Relaxed structures: InGa2Al2P5

Films of InGa2Al2P5 with (010) faces were cut to different thicknesses. Each has the bulk's composition, and bare surfaces. Indices refer to the conventional cell of the ordered crystal (Cm). The in-plane lattice was held at the bulk's, and all atoms relaxed.

InGa2Al2P5 (Cm), relaxed in HSE06:
{"group": "Cm", "cell": {"a": 13.006, "b": 3.924, "c": 9.625, "beta": 119.38}, "sites": [["Al", "2a", 0.1034, 0.5, 0.4031], ["Al", "2a", 0.4965, 0.5, 0.997], ["Ga", "2a", 0.1974, 0, 0.7909], ["Ga", "2a", 0.4036, 0, 0.609], ["In", "2a", 0.2991, 0.5, 0.1992], ["P", "2a", 0.0025, 0, 0.7544], ["P", "2a", 0.0875, 0.5, 0.1468], ["P", "2a", 0.2024, 0, 0.547], ["P", "2a", 0.2963, 0.5, 0.9336], ["P", "2a", 0.4114, 0, 0.3692]]}

The (010) surface of InGa2Al2P5 (Cm), 3.9 Å film, relaxed in HSE06:
20
Lattice="11.7809 0.0029 0 -2.6516 9.2494 0 0 0 14.956" pbc="T T F"
P 2.831 3.315 6.205
P -1.273 8.615 6.201
P 9.385 4.943 6.25
P 8.021 1.333 6.435
P 4.2 6.881 6.461
In 3.045 0.992 7.12
Al -0.904 6.507 7.1
Ga 9.64 2.83 7.18
Al 4.36 4.698 7.265
Ga 5.678 8.461 7.335
Ga 1.113 3.835 7.621
Al 11.576 0.075 7.691
In 7.61 5.618 7.836
Ga 2.424 7.453 7.776
Al 6.313 1.883 7.856
P -0.364 2.254 8.495
P 0.805 5.956 8.521
P 4.82 0.317 8.706
P 5.943 3.991 8.755
P 7.396 7.941 8.751

The (010) surface of InGa2Al2P5 (Cm), 3.9 Å film, relaxed in PBEsol:
20
Lattice="11.7509 0.0001 0 -2.6471 9.2243 0 0 0 14.956" pbc="T T F"
P 2.824 3.304 6.199
P 9.361 4.92 6.243
P -1.266 8.588 6.177
P 8.014 1.325 6.421
P 4.195 6.864 6.449
In 3.026 0.988 7.139
Al -0.908 6.491 7.118
Ga 9.614 2.82 7.199
Al 4.34 4.687 7.289
Ga 5.658 8.441 7.346
Ga 1.106 3.828 7.61
Al 11.539 0.075 7.667
Al 6.291 1.879 7.838
In 7.578 5.601 7.817
Ga 2.415 7.433 7.757
P -0.357 2.251 8.507
P 0.815 5.937 8.535
P 4.81 0.307 8.713
P 5.933 3.976 8.779
P 7.376 7.916 8.757

The (010) surface of InGa2Al2P5 (Cm), 3.9 Å film, relaxed in r2SCAN:
20
Lattice="11.7901 -0.0045 0 -2.6596 9.2453 0 0 0 14.956" pbc="T T F"
P 2.831 3.314 6.207
P -1.284 8.607 6.2
P 9.388 4.926 6.252
P 8.032 1.326 6.453
P 4.205 6.88 6.475
In 3.043 0.988 7.122
Al -0.91 6.5 7.093
Ga 9.646 2.823 7.186
Al 4.359 4.695 7.269
Ga 5.679 8.455 7.344
Ga 1.114 3.835 7.612
Al 11.584 0.07 7.687
In 7.608 5.608 7.834
Ga 2.421 7.448 7.77
Al 6.314 1.875 7.863
P -0.361 2.26 8.481
P 0.807 5.951 8.503
P 4.822 0.306 8.704
P 7.396 7.935 8.749
P 5.941 3.983 8.756

The (010) surface of InGa2Al2P5 (Cm), 5.9 Å film, relaxed in HSE06:
30
Lattice="11.7809 0.0029 0 -2.6516 9.2494 0 0 0 16.912" pbc="T T F"
P 9.284 4.988 6.208
P 2.538 3.402 6.296
P 3.92 6.961 6.335
P -1.47 8.665 6.324
P 7.879 1.423 6.353
In 3.075 0.997 6.742
Ga 9.688 2.803 6.866
Al 4.34 4.739 6.863
Al -0.859 6.492 6.853
Ga 5.632 8.442 6.871
P 4.854 0.363 8.456
Al 6.765 1.771 8.456
P -0.43 2.23 8.456
Ga 1.486 3.69 8.456
P 5.934 4.031 8.456
In 8.053 5.46 8.456
P 0.801 5.985 8.456
Ga 2.814 7.316 8.456
P 7.295 7.898 8.456
Al -2.463 9.149 8.456
Ga 9.688 2.803 10.046
Al 4.34 4.739 10.049
Ga 5.632 8.442 10.041
Al -0.859 6.492 10.059
In 3.075 0.997 10.17
P 7.879 1.423 10.559
P 2.538 3.402 10.616
P 3.92 6.961 10.577
P -1.47 8.665 10.588
P 9.284 4.988 10.704

The (010) surface of InGa2Al2P5 (Cm), 5.9 Å film, relaxed in PBEsol:
30
Lattice="11.7509 0.0001 0 -2.6471 9.2243 0 0 0 16.912" pbc="T T F"
P 9.251 4.967 6.2
P 7.861 1.417 6.342
P 2.511 3.398 6.29
P 3.898 6.953 6.327
P -1.481 8.645 6.311
In 3.058 0.998 6.762
Ga 9.661 2.794 6.885
Al 4.321 4.729 6.878
Al -0.861 6.474 6.869
Ga 5.61 8.419 6.89
P 4.851 0.353 8.456
Al 6.771 1.754 8.456
P -0.42 2.226 8.456
Ga 1.494 3.674 8.456
P 5.93 4.011 8.456
In 8.051 5.436 8.456
P 0.818 5.964 8.456
Ga 2.825 7.289 8.456
P 7.282 7.87 8.456
Al -2.441 9.121 8.456
Ga 9.661 2.794 10.027
Al 4.321 4.729 10.034
Al -0.861 6.474 10.043
Ga 5.61 8.419 10.022
In 3.058 0.998 10.15
P 7.861 1.417 10.57
P 2.511 3.398 10.622
P 3.898 6.953 10.585
P -1.481 8.645 10.601
P 9.251 4.967 10.712

The (010) surface of InGa2Al2P5 (Cm), 5.9 Å film, relaxed in r2SCAN:
30
Lattice="11.7901 -0.0045 0 -2.6596 9.2453 0 0 0 16.912" pbc="T T F"
P 9.294 4.97 6.209
P 2.531 3.403 6.298
P 3.921 6.962 6.338
P -1.478 8.657 6.324
P 7.893 1.415 6.356
In 3.075 0.996 6.741
Al -0.859 6.486 6.848
Ga 9.695 2.793 6.871
Al 4.338 4.737 6.858
Ga 5.63 8.436 6.877
P 4.86 0.356 8.456
Al 6.769 1.766 8.456
P -0.432 2.232 8.456
Ga 1.481 3.689 8.456
P 5.928 4.023 8.456
In 8.056 5.448 8.456
P 0.801 5.982 8.456
Ga 2.813 7.311 8.456
P 7.293 7.89 8.456
Al -2.473 9.147 8.456
Ga 9.695 2.793 10.041
Ga 5.63 8.436 10.035
Al 4.338 4.737 10.054
Al -0.859 6.486 10.064
In 3.075 0.996 10.171
P 7.893 1.415 10.556
P 2.531 3.403 10.614
P 3.921 6.962 10.574
P -1.478 8.657 10.588
P 9.294 4.97 10.703

The (010) surface of InGa2Al2P5 (Cm), 7.8 Å film, relaxed in HSE06:
40
Lattice="11.7809 0.0029 0 -2.6516 9.2494 0 0 0 18.868" pbc="T T F"
P 9.305 4.989 6.169
P 7.876 1.421 6.336
P 2.518 3.405 6.28
P 3.933 6.957 6.339
P -1.477 8.671 6.304
In 3.021 1.019 6.856
Ga 9.634 2.824 6.948
Al -0.907 6.514 6.945
Al 4.275 4.748 6.974
Ga 5.59 8.466 6.983
Al 6.691 1.801 8.343
Ga 1.38 3.715 8.338
In 7.958 5.498 8.275
Al -2.547 9.193 8.337
Ga 2.749 7.327 8.36
P 4.817 0.368 8.476
P -0.506 2.252 8.503
P 5.883 4.04 8.505
P 0.751 6.011 8.512
P 7.242 7.928 8.525
P 2.677 3.302 10.343
P 7.967 1.388 10.356
P 9.382 4.994 10.392
P 4.059 6.878 10.365
P -1.333 8.663 10.363
Ga 9.965 2.704 10.508
Al 4.669 4.569 10.531
Al -0.525 6.424 10.525
Ga 5.945 8.341 10.53
In 3.393 0.872 10.593
Al 11.491 0.125 11.894
Al 6.309 1.891 11.923
Ga 1.026 3.839 11.885
Ga 2.418 7.447 11.92
In 7.585 5.645 12.012
P -0.631 2.33 12.529
P 0.66 6.044 12.532
P 5.74 4.048 12.564
P 7.083 8.031 12.588
P 4.74 0.363 12.699

The (010) surface of InGa2Al2P5 (Cm), 7.8 Å film, relaxed in PBEsol:
40
Lattice="11.7509 0.0001 0 -2.6471 9.2243 0 0 0 18.868" pbc="T T F"
P 9.271 4.968 6.168
P 7.862 1.415 6.325
P 2.491 3.399 6.285
P 3.911 6.948 6.336
P -1.482 8.649 6.291
In 3.002 1.02 6.888
Ga 9.605 2.816 6.973
Al 4.25 4.741 7.001
Al -0.915 6.497 6.971
Ga 5.566 8.444 7.004
Al 6.69 1.79 8.341
Ga 1.379 3.702 8.348
In 7.944 5.478 8.283
Al -2.534 9.166 8.335
Ga 2.749 7.302 8.364
P 4.814 0.359 8.482
P -0.499 2.247 8.513
P 5.874 4.021 8.513
P 0.762 5.991 8.52
P 7.224 7.903 8.529
P 7.961 1.379 10.348
P 2.672 3.29 10.339
P 9.366 4.971 10.386
P 4.053 6.859 10.355
P -1.325 8.633 10.355
Ga 9.948 2.69 10.504
Al 4.665 4.554 10.533
Al -0.509 6.402 10.527
Ga 5.93 8.314 10.52
In 3.392 0.866 10.585
Al 11.449 0.129 11.867
Al 6.284 1.885 11.897
Ga 1.014 3.831 11.864
Ga 2.406 7.428 11.895
In 7.554 5.632 11.98
P -0.641 2.336 12.532
P 0.663 6.027 12.543
P 5.717 4.037 12.577
P 7.043 8.012 12.583
P 4.719 0.356 12.7

The (010) surface of InGa2Al2P5 (Cm), 7.8 Å film, relaxed in r2SCAN:
40
Lattice="11.7901 -0.0045 0 -2.6596 9.2453 0 0 0 18.868" pbc="T T F"
P 9.313 4.971 6.169
P 7.89 1.412 6.345
P 2.507 3.406 6.288
P 3.932 6.959 6.348
P -1.486 8.663 6.31
In 3.021 1.017 6.858
Al -0.906 6.507 6.936
Ga 9.643 2.815 6.952
Al 4.273 4.746 6.966
Ga 5.59 8.458 6.988
Al 6.697 1.795 8.347
Ga 1.376 3.714 8.345
In 7.961 5.487 8.274
Al -2.557 9.19 8.341
Ga 2.747 7.321 8.365
P 4.824 0.36 8.476
P -0.508 2.254 8.5
P 5.879 4.032 8.497
P 0.75 6.008 8.507
P 7.239 7.919 8.522
P 2.674 3.299 10.346
P 7.975 1.383 10.361
P 9.389 4.981 10.392
P 4.058 6.874 10.368
P -1.345 8.657 10.371
Ga 9.972 2.696 10.503
Al 4.668 4.565 10.527
Al -0.528 6.42 10.521
Ga 5.941 8.334 10.523
In 3.396 0.867 10.594
Al 11.498 0.121 11.902
Al 6.318 1.882 11.932
Ga 1.025 3.838 11.88
Ga 2.418 7.44 11.917
In 7.587 5.638 12.01
P -0.633 2.339 12.52
P 0.665 6.037 12.523
P 5.739 4.038 12.558
P 7.073 8.026 12.58
P 4.748 0.351 12.699
